VIr2 (Cmcm)

This crystal was modelled from CrIr2 (Cmcm) by replacing Cr by V.

r2SCAN: meta-GGA DFT (our DFT code), gave the structure
HSE06: hybrid DFT (our DFT code), at the r2SCAN geometry
SevenNet-0: machine-learned potential, relaxed for itself

Computing times, on virtual CPUs of a shared Intel Xeon server
Method | k-points | One run
r2SCAN (our DFT code) | 15×10×15 | 2.6 min on 2 CPUs
r2SCAN (VASP) | 15×10×15 | not given
MS1 (VASP) | 15×10×15 | not given
r2SCAN (our DFT code, second run) | 15×10×15 | 2.5 min on 1 CPU
HSE06 (our DFT code) | 12×8×12 | 90 s on 12 CPUs
SevenNet-0 | n/a | under 1 s on 1 CPU
One run is the wall time to compute the 6-atom cell from scratch, at fixed geometry with those k-points, plus any analysis of its bands, orbitals and charges, which differs between methods.

HSE06 tends to make a metal's bands too wide and its moments too large, so a GGA is often nearer to measurement. The density of states is a broadened average over interpolated bands, and can be 20% or more from the value at the Fermi level itself.

Method | Formation energy (eV/atom) | Volume per atom (Å³) | Bulk modulus (GPa) | Density of states at E_F (states/eV per atom)
r2SCAN | −0.464 | 13.78 | n/a | 0.90
HSE06 | n/a | n/a | n/a | 0.67
SevenNet-0 | −0.478 | 14.07 | 289 | n/a

It has no band gap in r2SCAN, and the states at the Fermi level are mainly Ir d and V d. It has none in HSE06 either.

At 0 K, SevenNet-0 finds it unstable, with imaginary vibration in a supercell of 48 atoms (down to 39i cm⁻¹).

The crystal is orthorhombic (Cmcm). Its primitive cell in JSON:
{"lattice_angstrom": [[2.7347, 0.0, 0.0], [0.0, 0.0, 4.3223], [1.3674, -6.9941, 0.0]], "species": ["V", "V", "Ir", "Ir", "Ir", "Ir"], "fractional": [[0.1088, 0.75, 0.7824], [0.8912, 0.25, 0.2176], [0.4421, 0.75, 0.1158], [0.5579, 0.25, 0.8842], [0.7738, 0.75, 0.4524], [0.2262, 0.25, 0.5476]]}